Relaxed structures: In2O3

The crystal structure of In2O3 was changed from Ia-3 to R-3c, Pbcn or Pnma. The composition was held, and the atoms and the lattice relaxed within each structure's symmetry.

In2O3 (Ia-3), relaxed in PBE (GPAW):
{"group": "Ia-3", "cell": {"a": 10.271}, "sites": [["In", "8b", 0.25, 0.25, 0.25], ["In", "24d", 0, 0.25, 0.4661], ["O", "48e", 0.1103, 0.1545, 0.6176]]}

In2O3 (Pbcn), relaxed in PBE (GPAW):
{"group": "Pbcn", "cell": {"a": 8.069, "b": 5.577, "c": 5.668}, "sites": [["In", "8d", 0.1146, 0.2477, 0.5281], ["O", "4c", 0, 0.0417, 0.25], ["O", "8d", 0.1508, 0.3902, 0.8959]]}
